Relaxed structures: SiGe

A uniaxial stress strained SiGe along [1-100]. Positive strain is tensile. The atoms and the rest of the lattice relaxed, so that the only stress is the imposed one.

SiGe (P3m1), -0.5% uniaxial strain along [1-100], relaxed in PBE (GPAW):
{"group": "Cm", "cell": {"a": 6.829, "b": 3.967, "c": 12.989, "beta": 90.0}, "sites": [["Ge", "2a", 0.166, 0.5, 0.3453], ["Ge", "2a", 0.334, 0, 0.8453], ["Ge", "2a", 0.334, 0, 0.6523], ["Ge", "2a", 0.5, 0.5, 0.0943], ["Si", "2a", 0, 0, 0.9075], ["Si", "2a", 0, 0, 0.5898], ["Si", "2a", 0.1661, 0.5, 0.1571], ["Si", "2a", 0.4999, 0.5, 0.4083]]}

SiGe (P3m1), -1% uniaxial strain along [1-100], relaxed in PBE (GPAW):
{"group": "Cm", "cell": {"a": 6.795, "b": 3.973, "c": 12.997, "beta": 90.0}, "sites": [["Ge", "2a", 0.1652, 0.5, 0.3452], ["Ge", "2a", 0.3347, 0, 0.8452], ["Ge", "2a", 0.3347, 0, 0.6524], ["Ge", "2a", 0.5, 0.5, 0.0942], ["Si", "2a", 0.0001, 0, 0.9076], ["Si", "2a", 0.0001, 0, 0.5897], ["Si", "2a", 0.1654, 0.5, 0.1572], ["Si", "2a", 0.4998, 0.5, 0.4084]]}

SiGe (P3m1), -1.5% uniaxial strain along [1-100], relaxed in PBE (GPAW):
{"group": "Cm", "cell": {"a": 6.76, "b": 3.978, "c": 13.005, "beta": 90.0}, "sites": [["Ge", "2a", 0.1644, 0.5, 0.3451], ["Ge", "2a", 0.3354, 0, 0.8451], ["Ge", "2a", 0.3354, 0, 0.6525], ["Ge", "2a", 0.5, 0.5, 0.0941], ["Si", "2a", 0.0002, 0, 0.5897], ["Si", "2a", 0.0002, 0, 0.9077], ["Si", "2a", 0.1647, 0.5, 0.1573], ["Si", "2a", 0.4997, 0.5, 0.4085]]}

SiGe (P3m1), -1.5% uniaxial strain along [1-100], other dimensions held, relaxed in PBE (GPAW):
{"group": "Cm", "cell": {"a": 6.76, "b": 3.962, "c": 12.981, "beta": 90.0}, "sites": [["Ge", "2a", 0.1649, 0.5, 0.6549], ["Ge", "2a", 0.335, 0, 0.1549], ["Ge", "2a", 0.335, 0, 0.3475], ["Ge", "2a", 0.5, 0.5, 0.9059], ["Si", "2a", 0.0001, 0, 0.4103], ["Si", "2a", 0.0001, 0, 0.0923], ["Si", "2a", 0.1651, 0.5, 0.8427], ["Si", "2a", 0.4998, 0.5, 0.5915]]}
